Relaxed structures: FePt2Au

The outermost plane of Au on both faces of a (11-20) film of FePt2Au was replaced by Li, Cu or Ag. The film has 24 atoms in its cell. They relaxed, at the in-plane lattice that an earlier step gave it.

A (11-20) film of FePt2Au, about 8 Å thick, spin-polarized, relaxed in PBEsol:
24
Lattice="9.1628 0.0104 0 -0.8327 4.6956 0 0 0 19.8993" pbc="T T F"
Au 4.581 0.005 6.416
Pt 1.87 1.173 6.648
Pt 6.46 3.533 6.648
Fe -0.416 2.348 6.778
Au 4.165 2.353 7.721
Pt 6.804 1.18 7.847
Pt 1.526 3.526 7.847
Fe 0 0 7.906
Fe -0.416 2.348 9.206
Au 4.581 0.005 9.261
Pt 1.906 1.146 9.307
Pt 6.424 3.561 9.307
Pt 6.841 1.213 10.592
Au 4.165 2.353 10.639
Pt 1.489 3.493 10.592
Fe 0 0 10.693
Fe -0.416 2.348 11.993
Pt 1.942 1.179 12.052
Pt 6.388 3.528 12.052
Au 4.581 0.005 12.179
Fe 0 0 13.122
Pt 6.876 1.186 13.252
Pt 1.454 3.52 13.252
Au 4.165 2.353 13.483

A (11-20) film of FePt2Au, about 8 Å thick, spin-polarized, relaxed in r2SCAN:
24
Lattice="9.1628 0.0104 0 -0.8327 4.6956 0 0 0 19.8993" pbc="T T F"
Au 4.581 0.005 6.333
Pt 1.864 1.178 6.583
Pt 6.466 3.528 6.583
Fe -0.416 2.348 6.672
Au 4.165 2.353 7.677
Fe 0 0 7.831
Pt 6.804 1.18 7.817
Pt 1.526 3.526 7.817
Fe -0.416 2.348 9.143
Au 4.581 0.005 9.248
Pt 1.883 1.133 9.286
Pt 6.447 3.573 9.286
Pt 6.863 1.225 10.614
Pt 1.467 3.481 10.614
Au 4.165 2.353 10.651
Fe 0 0 10.756
Pt 1.942 1.179 12.083
Fe -0.416 2.348 12.068
Pt 6.388 3.527 12.083
Au 4.581 0.005 12.222
Fe 0 0 13.227
Pt 6.882 1.18 13.316
Pt 1.448 3.526 13.316
Au 4.165 2.353 13.566

A (11-20) film of FePt2Au, about 8 Å thick, with Li for the outermost Au, spin-polarized, relaxed in PBEsol:
24
Lattice="9.1628 0.0104 0 -0.8327 4.6956 0 0 0 20.0665" pbc="T T F"
Li 4.581 0.005 6.436
Pt 1.828 1.211 6.753
Pt 6.502 3.495 6.753
Fe -0.416 2.348 6.888
Au 4.165 2.353 7.719
Pt 6.799 1.151 7.946
Pt 1.531 3.555 7.946
Fe 0 0 8.024
Au 4.581 0.005 9.267
Fe -0.416 2.348 9.335
Pt 1.944 1.166 9.394
Pt 6.386 3.54 9.394
Fe 0 0 10.732
Pt 6.802 1.192 10.672
Pt 1.528 3.514 10.672
Au 4.165 2.353 10.8
Fe -0.416 2.348 12.043
Pt 1.948 1.207 12.12
Pt 6.382 3.499 12.12
Au 4.581 0.005 12.347
Fe 0 0 13.179
Pt 6.918 1.147 13.314
Pt 1.412 3.559 13.314
Li 4.165 2.353 13.63

A (11-20) film of FePt2Au, about 8 Å thick, with Li for the outermost Au, spin-polarized, relaxed in r2SCAN:
24
Lattice="9.1628 0.0104 0 -0.8327 4.6956 0 0 0 20.0665" pbc="T T F"
Li 4.581 0.005 6.358
Pt 1.821 1.211 6.694
Pt 6.509 3.495 6.694
Fe -0.416 2.348 6.77
Au 4.165 2.353 7.636
Pt 6.797 1.153 7.908
Pt 1.533 3.553 7.908
Fe 0 0 7.965
Au 4.581 0.005 9.251
Fe -0.416 2.348 9.281
Pt 1.928 1.159 9.38
Pt 6.402 3.547 9.38
Pt 6.818 1.199 10.686
Pt 1.512 3.507 10.686
Fe 0 0 10.786
Au 4.165 2.353 10.816
Fe -0.416 2.348 12.101
Pt 1.949 1.205 12.159
Pt 6.381 3.501 12.159
Au 4.581 0.005 12.43
Fe 0 0 13.296
Pt 6.926 1.147 13.373
Pt 1.405 3.559 13.373
Li 4.165 2.353 13.709

A (11-20) film of FePt2Au, about 8 Å thick, with Cu for the outermost Au, spin-polarized, relaxed in PBEsol:
24
Lattice="9.1628 0.0104 0 -0.8327 4.6956 0 0 0 20.0665" pbc="T T F"
Pt 1.861 1.179 6.747
Pt 6.469 3.527 6.747
Cu 4.581 0.005 6.769
Fe -0.416 2.348 6.886
Au 4.165 2.353 7.711
Pt 6.78 1.166 7.924
Pt 1.55 3.54 7.924
Fe 0 0 8.007
Au 4.581 0.005 9.348
Fe -0.416 2.348 9.31
Pt 1.917 1.153 9.396
Pt 6.414 3.553 9.396
Pt 6.83 1.205 10.671
Au 4.165 2.353 10.719
Pt 1.5 3.501 10.671
Fe 0 0 10.756
Pt 1.966 1.192 12.143
Fe -0.416 2.348 12.059
Pt 6.364 3.514 12.143
Au 4.581 0.005 12.355
Fe 0 0 13.18
Pt 6.885 1.179 13.32
Cu 4.165 2.353 13.298
Pt 1.445 3.527 13.32

A (11-20) film of FePt2Au, about 8 Å thick, with Cu for the outermost Au, spin-polarized, relaxed in r2SCAN:
24
Lattice="9.1628 0.0104 0 -0.8327 4.6956 0 0 0 20.0665" pbc="T T F"
Cu 4.581 0.005 6.713
Pt 1.853 1.18 6.685
Pt 6.477 3.526 6.685
Fe -0.416 2.348 6.782
Au 4.165 2.353 7.646
Fe 0 0 7.943
Pt 6.781 1.168 7.892
Pt 1.55 3.538 7.892
Au 4.581 0.005 9.329
Fe -0.416 2.348 9.257
Pt 1.898 1.142 9.374
Pt 6.432 3.564 9.374
Pt 6.848 1.216 10.693
Au 4.165 2.353 10.737
Pt 1.482 3.49 10.693
Fe 0 0 10.809
Fe -0.416 2.348 12.123
Pt 1.966 1.19 12.175
Pt 6.364 3.516 12.175
Au 4.581 0.005 12.421
Fe 0 0 13.285
Pt 6.893 1.179 13.381
Cu 4.165 2.353 13.354
Pt 1.437 3.528 13.381

A (11-20) film of FePt2Au, about 8 Å thick, with Ag for the outermost Au, spin-polarized, relaxed in PBEsol:
24
Lattice="9.1628 0.0104 0 -0.8327 4.6956 0 0 0 20.0665" pbc="T T F"
Ag 4.581 0.005 6.445
Pt 1.853 1.193 6.738
Pt 6.477 3.513 6.738
Fe -0.416 2.348 6.871
Au 4.165 2.353 7.786
Pt 6.803 1.165 7.936
Pt 1.527 3.541 7.936
Fe 0 0 8
Au 4.581 0.005 9.315
Fe -0.416 2.348 9.306
Pt 1.918 1.153 9.393
Pt 6.412 3.553 9.393
Pt 6.829 1.205 10.674
Pt 1.502 3.501 10.674
Fe 0 0 10.761
Au 4.165 2.353 10.751
Pt 1.943 1.193 12.131
Fe -0.416 2.348 12.066
Pt 6.387 3.513 12.131
Au 4.581 0.005 12.281
Fe 0 0 13.196
Pt 6.893 1.166 13.329
Pt 1.437 3.54 13.329
Ag 4.165 2.353 13.622

A (11-20) film of FePt2Au, about 8 Å thick, with Ag for the outermost Au, spin-polarized, relaxed in r2SCAN:
24
Lattice="9.1628 0.0104 0 -0.8327 4.6956 0 0 0 20.0665" pbc="T T F"
Ag 4.581 0.005 6.35
Pt 1.845 1.198 6.677
Pt 6.485 3.508 6.677
Fe -0.416 2.348 6.761
Au 4.165 2.353 7.731
Fe 0 0 7.935
Pt 6.804 1.165 7.902
Pt 1.526 3.541 7.902
Fe -0.416 2.348 9.248
Au 4.581 0.005 9.298
Pt 1.898 1.144 9.375
Pt 6.432 3.562 9.375
Pt 6.848 1.215 10.692
Pt 1.482 3.491 10.692
Fe 0 0 10.818
Au 4.165 2.353 10.768
Fe -0.416 2.348 12.131
Pt 1.943 1.194 12.164
Pt 6.387 3.512 12.164
Au 4.581 0.005 12.336
Fe 0 0 13.306
Pt 6.901 1.16 13.389
Pt 1.429 3.546 13.389
Ag 4.165 2.353 13.716
